Relaxed structures: AlPO4

The crystal structure of AlPO4 was changed from P6422 to P21 or C2221. The composition was held, and the atoms and the lattice relaxed within each structure's symmetry.

AlPO4 (P6422), unstable to distortion according to a learned potential, relaxed in LDA (CP2K):
{"group": "P6_422", "cell": {"a": 5.089, "c": 11.243}, "sites": [["Al", "3d", 0, 0.5, "5/6"], ["O", "12k", 0.1931, 0.4172, 0.2558], ["P", "3c", 0, 0.5, "1/3"]]}

AlPO4 (P21), relaxed in r2SCAN (VASP):
{"group": "P2_1", "cell": {"a": 4.988, "b": 8.281, "c": 5.105, "beta": 119.13}, "sites": [["Al", "2a", 0.4279, 0.9325, 0.6716], ["O", "2a", 0.0978, 0.0481, 0.5504], ["O", "2a", 0.298, 0.5024, 0.9787], ["O", "2a", 0.3473, 0.7319, 0.6902], ["O", "2a", 0.4248, 0.4499, 0.5731], ["P", "2a", 0.2437, 0.5584, 0.6725]]}

AlPO4 (P21), relaxed in LDA (CP2K):
{"group": "P2_1", "cell": {"a": 4.83, "b": 8.112, "c": 5.006, "beta": 118.63}, "sites": [["Al", "2a", 0.4492, 0.9323, 0.6727], ["O", "2a", 0.1235, 0.0593, 0.5615], ["O", "2a", 0.2548, 0.504, 0.9818], ["O", "2a", 0.3553, 0.7315, 0.7025], ["O", "2a", 0.41, 0.4377, 0.5872], ["P", "2a", 0.225, 0.5585, 0.6768]]}

AlPO4 (C2221), relaxed in r2SCAN (VASP):
{"group": "C222_1", "cell": {"a": 7.101, "b": 7.112, "c": 6.998}, "sites": [["Al", "4a", 0.1977, 0, 0.5], ["O", "8c", 0.0553, 0.1823, 0.5796], ["O", "8c", 0.1653, 0.4277, 0.8079], ["P", "4b", 0, 0.3039, 0.75]]}

AlPO4 (C2221), relaxed in LDA (CP2K):
{"group": "C222_1", "cell": {"a": 6.884, "b": 6.904, "c": 6.763}, "sites": [["Al", "4a", 0.1857, 0, 0.5], ["O", "8c", 0.0385, 0.1932, 0.5667], ["O", "8c", 0.1763, 0.4454, 0.7931], ["P", "4b", 0, 0.3174, 0.75]]}
